Relaxed structures: Mg2SCl2

In Mg2SCl2, every Mg atom was replaced by Ca, Sr or Cd. Each began in the structure of Mg2SCl2, and the atoms and the lattice relaxed within its symmetry.

Mg2SCl2 (P-3m1), relaxed in rev-vdW-DF2 (VASP):
{"group": "P-3m1", "cell": {"a": 3.652, "c": 8.8}, "sites": [["Cl", "2d", "1/3", "2/3", 0.6736], ["Mg", "2d", "1/3", "2/3", 0.1718], ["S", "1a", 0, 0, 0]]}

Mg2SCl2 (P-3m1), relaxed in LDA (GPAW):
{"group": "P-3m1", "cell": {"a": 3.597, "c": 8.618}, "sites": [["Cl", "2d", "1/3", "2/3", 0.6708], ["Mg", "2d", "1/3", "2/3", 0.1731], ["S", "1a", 0, 0, 0]]}

Mg2SCl2 (P-3m1), relaxed in vdW-DF3-opt2 (Quantum ESPRESSO):
{"group": "P-3m1", "cell": {"a": 3.651, "c": 8.781}, "sites": [["Cl", "2d", "1/3", "2/3", 0.673], ["Mg", "2d", "1/3", "2/3", 0.1722], ["S", "1a", 0, 0, 0]]}

Mg2SCl2 (P-3m1), relaxed in r2SCAN+rVV10 (VASP):
{"group": "P-3m1", "cell": {"a": 3.637, "c": 8.776}, "sites": [["Cl", "2d", "1/3", "2/3", 0.6741], ["Mg", "2d", "1/3", "2/3", 0.1717], ["S", "1a", 0, 0, 0]]}

Mg2SCl2 (P-3m1), relaxed in HSE06+D3(BJ) (VASP):
{"group": "P-3m1", "cell": {"a": 3.601, "c": 8.67}, "sites": [["Cl", "2d", "1/3", "2/3", 0.6722], ["Mg", "2d", "1/3", "2/3", 0.1723], ["S", "1a", 0, 0, 0]]}

Ca2SCl2 (P-3m1), relaxed in r2SCAN+D3(BJ) (VASP):
{"group": "P-3m1", "cell": {"a": 4.054, "c": 8.912}, "sites": [["Ca", "2d", "1/3", "2/3", 0.1837], ["Cl", "2d", "1/3", "2/3", 0.6596], ["S", "1a", 0, 0, 0]]}

Ca2SCl2 (P-3m1), relaxed in rev-vdW-DF2 (VASP):
{"group": "P-3m1", "cell": {"a": 4.049, "c": 8.949}, "sites": [["Ca", "2d", "1/3", "2/3", 0.1829], ["Cl", "2d", "1/3", "2/3", 0.6602], ["S", "1a", 0, 0, 0]]}

Ca2SCl2 (P-3m1), relaxed in LDA (GPAW):
{"group": "P-3m1", "cell": {"a": 3.982, "c": 8.663}, "sites": [["Ca", "2d", "1/3", "2/3", 0.1854], ["Cl", "2d", "1/3", "2/3", 0.656], ["S", "1a", 0, 0, 0]]}

Ca2SCl2 (P-3m1), relaxed in vdW-DF3-opt2 (Quantum ESPRESSO):
{"group": "P-3m1", "cell": {"a": 4.039, "c": 8.921}, "sites": [["Ca", "2d", "1/3", "2/3", 0.1831], ["Cl", "2d", "1/3", "2/3", 0.6598], ["S", "1a", 0, 0, 0]]}

Ca2SCl2 (P-3m1), relaxed in r2SCAN+rVV10 (VASP):
{"group": "P-3m1", "cell": {"a": 4.059, "c": 8.916}, "sites": [["Ca", "2d", "1/3", "2/3", 0.1838], ["Cl", "2d", "1/3", "2/3", 0.6594], ["S", "1a", 0, 0, 0]]}

Ca2SCl2 (P-3m1), relaxed in HSE06+D3(BJ) (VASP):
{"group": "P-3m1", "cell": {"a": 4.029, "c": 8.759}, "sites": [["Ca", "2d", "1/3", "2/3", 0.1855], ["Cl", "2d", "1/3", "2/3", 0.6562], ["S", "1a", 0, 0, 0]]}

Sr2SCl2 (P-3m1), relaxed in r2SCAN+D3(BJ) (VASP) (doubtful: two programs disagree under rev-vdW-DF2):
{"group": "P-3m1", "cell": {"a": 4.441, "c": 8.27}, "sites": [["Cl", "2d", "1/3", "2/3", 0.6387], ["S", "1a", 0, 0, 0], ["Sr", "2d", "1/3", "2/3", 0.204]]}

Sr2SCl2 (P-3m1), relaxed in rev-vdW-DF2 (VASP) (doubtful: two programs disagree under rev-vdW-DF2):
{"group": "P-3m1", "cell": {"a": 4.403, "c": 8.49}, "sites": [["Cl", "2d", "1/3", "2/3", 0.6417], ["S", "1a", 0, 0, 0], ["Sr", "2d", "1/3", "2/3", 0.1998]]}

Sr2SCl2 (P-3m1), relaxed in LDA (GPAW):
{"group": "P-3m1", "cell": {"a": 4.437, "c": 7.683}, "sites": [["Cl", "2d", "1/3", "2/3", 0.6318], ["S", "1a", 0, 0, 0], ["Sr", "2d", "1/3", "2/3", 0.2117]]}

Sr2SCl2 (P-3m1), relaxed in vdW-DF3-opt2 (Quantum ESPRESSO):
{"group": "P-3m1", "cell": {"a": 4.399, "c": 8.426}, "sites": [["Cl", "2d", "1/3", "2/3", 0.6409], ["S", "1a", 0, 0, 0], ["Sr", "2d", "1/3", "2/3", 0.2006]]}

Sr2SCl2 (P-3m1), relaxed in r2SCAN+rVV10 (VASP):
{"group": "P-3m1", "cell": {"a": 4.461, "c": 8.164}, "sites": [["Cl", "2d", "1/3", "2/3", 0.6368], ["S", "1a", 0, 0, 0], ["Sr", "2d", "1/3", "2/3", 0.2061]]}

Sr2SCl2 (P-3m1), relaxed in HSE06+D3(BJ) (VASP):
{"group": "P-3m1", "cell": {"a": 4.409, "c": 8.155}, "sites": [["Cl", "2d", "1/3", "2/3", 0.6375], ["S", "1a", 0, 0, 0], ["Sr", "2d", "1/3", "2/3", 0.2045]]}

Cd2SCl2 (P-3m1), relaxed in r2SCAN+D3(BJ) (VASP):
{"group": "P-3m1", "cell": {"a": 3.839, "c": 8.919}, "sites": [["Cd", "2d", "1/3", "2/3", 0.1754], ["Cl", "2d", "1/3", "2/3", 0.6626], ["S", "1a", 0, 0, 0]]}

Cd2SCl2 (P-3m1), relaxed in rev-vdW-DF2 (VASP):
{"group": "P-3m1", "cell": {"a": 3.857, "c": 8.951}, "sites": [["Cd", "2d", "1/3", "2/3", 0.1755], ["Cl", "2d", "1/3", "2/3", 0.6616], ["S", "1a", 0, 0, 0]]}

Cd2SCl2 (P-3m1), relaxed in LDA (GPAW):
{"group": "P-3m1", "cell": {"a": 3.767, "c": 8.727}, "sites": [["Cd", "2d", "1/3", "2/3", 0.1757], ["Cl", "2d", "1/3", "2/3", 0.6611], ["S", "1a", 0, 0, 0]]}

Cd2SCl2 (P-3m1), relaxed in vdW-DF3-opt2 (Quantum ESPRESSO):
{"group": "P-3m1", "cell": {"a": 3.844, "c": 8.942}, "sites": [["Cd", "2d", "1/3", "2/3", 0.175], ["Cl", "2d", "1/3", "2/3", 0.6624], ["S", "1a", 0, 0, 0]]}

Cd2SCl2 (P-3m1), relaxed in r2SCAN+rVV10 (VASP):
{"group": "P-3m1", "cell": {"a": 3.84, "c": 8.905}, "sites": [["Cd", "2d", "1/3", "2/3", 0.1758], ["Cl", "2d", "1/3", "2/3", 0.6617], ["S", "1a", 0, 0, 0]]}

Cd2SCl2 (P-3m1), relaxed in HSE06+D3(BJ) (VASP):
{"group": "P-3m1", "cell": {"a": 3.818, "c": 8.825}, "sites": [["Cd", "2d", "1/3", "2/3", 0.1763], ["Cl", "2d", "1/3", "2/3", 0.661], ["S", "1a", 0, 0, 0]]}
